Relaxed structures: SnSi2Ge3

Biaxial strain was applied to SnSi2Ge3 in the (0001) plane. Positive strain is tensile. The atoms and the rest of the lattice relaxed, so that the only stress is the imposed one.

SnSi2Ge3 (P3m1), relaxed in PBEsol (Quantum ESPRESSO):
{"group": "P3m1", "cell": {"a": 4.049, "c": 9.971}, "sites": [["Ge", "1a", 0, 0, 0.4948], ["Ge", "1c", "2/3", "1/3", 0.5753], ["Ge", "1c", "2/3", "1/3", 0.8199], ["Si", "1a", 0, 0, 0.2534], ["Si", "1b", "1/3", "2/3", 0.1835], ["Sn", "1b", "1/3", "2/3", 0.9232]]}

SnSi2Ge3 (P3m1), relaxed in AM05 (VASP):
{"group": "P3m1", "cell": {"a": 4.065, "c": 10.016}, "sites": [["Ge", "1a", 0, 0, 0.4946], ["Ge", "1c", "2/3", "1/3", 0.5754], ["Ge", "1c", "2/3", "1/3", 0.8204], ["Si", "1a", 0, 0, 0.2531], ["Si", "1b", "1/3", "2/3", 0.1834], ["Sn", "1b", "1/3", "2/3", 0.9231]]}

SnSi2Ge3 (P3m1), relaxed in r2SCAN (VASP):
{"group": "P3m1", "cell": {"a": 4.056, "c": 9.989}, "sites": [["Ge", "1a", 0, 0, 0.4951], ["Ge", "1c", "2/3", "1/3", 0.5759], ["Ge", "1c", "2/3", "1/3", 0.8201], ["Si", "1a", 0, 0, 0.2538], ["Si", "1b", "1/3", "2/3", 0.1829], ["Sn", "1b", "1/3", "2/3", 0.9222]]}

SnSi2Ge3 (P3m1), relaxed in MS0 (VASP):
{"group": "P3m1", "cell": {"a": 4.043, "c": 10.006}, "sites": [["Ge", "1a", 0, 0, 0.4954], ["Ge", "1c", "2/3", "1/3", 0.576], ["Ge", "1c", "2/3", "1/3", 0.8187], ["Si", "1a", 0, 0, 0.2547], ["Si", "1b", "1/3", "2/3", 0.1833], ["Sn", "1b", "1/3", "2/3", 0.922]]}

SnSi2Ge3 (P3m1), -0.5% biaxial strain in the (0001) plane, relaxed in PBEsol (Quantum ESPRESSO):
{"group": "P3m1", "cell": {"a": 4.028, "c": 9.995}, "sites": [["Ge", "1a", 0, 0, 0.4944], ["Ge", "1c", "2/3", "1/3", 0.5755], ["Ge", "1c", "2/3", "1/3", 0.8193], ["Si", "1a", 0, 0, 0.2536], ["Si", "1b", "1/3", "2/3", 0.1833], ["Sn", "1b", "1/3", "2/3", 0.9238]]}

SnSi2Ge3 (P3m1), -0.5% biaxial strain in the (0001) plane, relaxed in AM05 (VASP):
{"group": "P3m1", "cell": {"a": 4.045, "c": 10.04}, "sites": [["Ge", "1a", 0, 0, 0.4942], ["Ge", "1c", "2/3", "1/3", 0.5756], ["Ge", "1c", "2/3", "1/3", 0.8199], ["Si", "1a", 0, 0, 0.2533], ["Si", "1b", "1/3", "2/3", 0.1833], ["Sn", "1b", "1/3", "2/3", 0.9237]]}

SnSi2Ge3 (P3m1), -0.5% biaxial strain in the (0001) plane, relaxed in r2SCAN (VASP):
{"group": "P3m1", "cell": {"a": 4.036, "c": 10.007}, "sites": [["Ge", "1a", 0, 0, 0.4948], ["Ge", "1c", "2/3", "1/3", 0.5761], ["Ge", "1c", "2/3", "1/3", 0.8197], ["Si", "1a", 0, 0, 0.254], ["Si", "1b", "1/3", "2/3", 0.1827], ["Sn", "1b", "1/3", "2/3", 0.9227]]}

SnSi2Ge3 (P3m1), -0.5% biaxial strain in the (0001) plane, relaxed in MS0 (VASP):
{"group": "P3m1", "cell": {"a": 4.023, "c": 10.027}, "sites": [["Ge", "1a", 0, 0, 0.4951], ["Ge", "1c", "2/3", "1/3", 0.5762], ["Ge", "1c", "2/3", "1/3", 0.8184], ["Si", "1a", 0, 0, 0.2549], ["Si", "1b", "1/3", "2/3", 0.1831], ["Sn", "1b", "1/3", "2/3", 0.9223]]}

SnSi2Ge3 (P3m1), -1% biaxial strain in the (0001) plane, relaxed in PBEsol (Quantum ESPRESSO):
{"group": "P3m1", "cell": {"a": 4.008, "c": 10.021}, "sites": [["Ge", "1a", 0, 0, 0.494], ["Ge", "1c", "2/3", "1/3", 0.5758], ["Ge", "1c", "2/3", "1/3", 0.8188], ["Si", "1a", 0, 0, 0.2538], ["Si", "1b", "1/3", "2/3", 0.1832], ["Sn", "1b", "1/3", "2/3", 0.9245]]}

SnSi2Ge3 (P3m1), -1% biaxial strain in the (0001) plane, relaxed in AM05 (VASP):
{"group": "P3m1", "cell": {"a": 4.025, "c": 10.064}, "sites": [["Ge", "1a", 0, 0, 0.4937], ["Ge", "1c", "2/3", "1/3", 0.5759], ["Ge", "1c", "2/3", "1/3", 0.8194], ["Si", "1a", 0, 0, 0.2535], ["Si", "1b", "1/3", "2/3", 0.1832], ["Sn", "1b", "1/3", "2/3", 0.9243]]}

SnSi2Ge3 (P3m1), -1% biaxial strain in the (0001) plane, relaxed in r2SCAN (VASP):
{"group": "P3m1", "cell": {"a": 4.016, "c": 10.028}, "sites": [["Ge", "1a", 0, 0, 0.4944], ["Ge", "1c", "2/3", "1/3", 0.5763], ["Ge", "1c", "2/3", "1/3", 0.8192], ["Si", "1a", 0, 0, 0.2542], ["Si", "1b", "1/3", "2/3", 0.1826], ["Sn", "1b", "1/3", "2/3", 0.9232]]}

SnSi2Ge3 (P3m1), -1% biaxial strain in the (0001) plane, relaxed in MS0 (VASP):
{"group": "P3m1", "cell": {"a": 4.003, "c": 10.046}, "sites": [["Ge", "1a", 0, 0, 0.4946], ["Ge", "1c", "2/3", "1/3", 0.5767], ["Ge", "1c", "2/3", "1/3", 0.8183], ["Si", "1a", 0, 0, 0.2549], ["Si", "1b", "1/3", "2/3", 0.1828], ["Sn", "1b", "1/3", "2/3", 0.9227]]}

SnSi2Ge3 (P3m1), -1.5% biaxial strain in the (0001) plane, relaxed in PBEsol (Quantum ESPRESSO):
{"group": "P3m1", "cell": {"a": 3.988, "c": 10.049}, "sites": [["Ge", "1a", 0, 0, 0.4935], ["Ge", "1c", "2/3", "1/3", 0.576], ["Ge", "1c", "2/3", "1/3", 0.8182], ["Si", "1a", 0, 0, 0.2541], ["Si", "1b", "1/3", "2/3", 0.1831], ["Sn", "1b", "1/3", "2/3", 0.9252]]}

SnSi2Ge3 (P3m1), -1.5% biaxial strain in the (0001) plane, relaxed in AM05 (VASP):
{"group": "P3m1", "cell": {"a": 4.004, "c": 10.09}, "sites": [["Ge", "1a", 0, 0, 0.4933], ["Ge", "1c", "2/3", "1/3", 0.5761], ["Ge", "1c", "2/3", "1/3", 0.8188], ["Si", "1a", 0, 0, 0.2538], ["Si", "1b", "1/3", "2/3", 0.1831], ["Sn", "1b", "1/3", "2/3", 0.925]]}

SnSi2Ge3 (P3m1), -1.5% biaxial strain in the (0001) plane, relaxed in r2SCAN (VASP):
{"group": "P3m1", "cell": {"a": 3.996, "c": 10.049}, "sites": [["Ge", "1a", 0, 0, 0.4941], ["Ge", "1c", "2/3", "1/3", 0.5765], ["Ge", "1c", "2/3", "1/3", 0.8188], ["Si", "1a", 0, 0, 0.2544], ["Si", "1b", "1/3", "2/3", 0.1825], ["Sn", "1b", "1/3", "2/3", 0.9238]]}

SnSi2Ge3 (P3m1), -1.5% biaxial strain in the (0001) plane, relaxed in MS0 (VASP):
{"group": "P3m1", "cell": {"a": 3.982, "c": 10.065}, "sites": [["Ge", "1a", 0, 0, 0.4939], ["Ge", "1c", "2/3", "1/3", 0.5772], ["Ge", "1c", "2/3", "1/3", 0.8181], ["Si", "1a", 0, 0, 0.255], ["Si", "1b", "1/3", "2/3", 0.1826], ["Sn", "1b", "1/3", "2/3", 0.9231]]}

SnSi2Ge3 (P3m1), -1.5% biaxial strain in the (0001) plane, other dimensions held, relaxed in PBEsol (Quantum ESPRESSO):
{"group": "P3m1", "cell": {"a": 3.988, "c": 9.971}, "sites": [["Ge", "1a", 0, 0, 0.4938], ["Ge", "1c", "2/3", "1/3", 0.5756], ["Ge", "1c", "2/3", "1/3", 0.8186], ["Si", "1a", 0, 0, 0.2537], ["Si", "1b", "1/3", "2/3", 0.1835], ["Sn", "1b", "1/3", "2/3", 0.9249]]}

SnSi2Ge3 (P3m1), -1.5% biaxial strain in the (0001) plane, other dimensions held, relaxed in AM05 (VASP):
{"group": "P3m1", "cell": {"a": 4.004, "c": 10.016}, "sites": [["Ge", "1a", 0, 0, 0.4936], ["Ge", "1c", "2/3", "1/3", 0.5758], ["Ge", "1c", "2/3", "1/3", 0.8191], ["Si", "1a", 0, 0, 0.2534], ["Si", "1b", "1/3", "2/3", 0.1834], ["Sn", "1b", "1/3", "2/3", 0.9247]]}

SnSi2Ge3 (P3m1), -1.5% biaxial strain in the (0001) plane, other dimensions held, relaxed in r2SCAN (VASP):
{"group": "P3m1", "cell": {"a": 3.996, "c": 9.989}, "sites": [["Ge", "1a", 0, 0, 0.4943], ["Ge", "1c", "2/3", "1/3", 0.5762], ["Ge", "1c", "2/3", "1/3", 0.819], ["Si", "1a", 0, 0, 0.2542], ["Si", "1b", "1/3", "2/3", 0.1827], ["Sn", "1b", "1/3", "2/3", 0.9236]]}

SnSi2Ge3 (P3m1), -1.5% biaxial strain in the (0001) plane, other dimensions held, relaxed in MS0 (VASP):
{"group": "P3m1", "cell": {"a": 3.982, "c": 10.006}, "sites": [["Ge", "1a", 0, 0, 0.4939], ["Ge", "1c", "2/3", "1/3", 0.577], ["Ge", "1c", "2/3", "1/3", 0.8186], ["Si", "1a", 0, 0, 0.2546], ["Si", "1b", "1/3", "2/3", 0.1828], ["Sn", "1b", "1/3", "2/3", 0.9231]]}
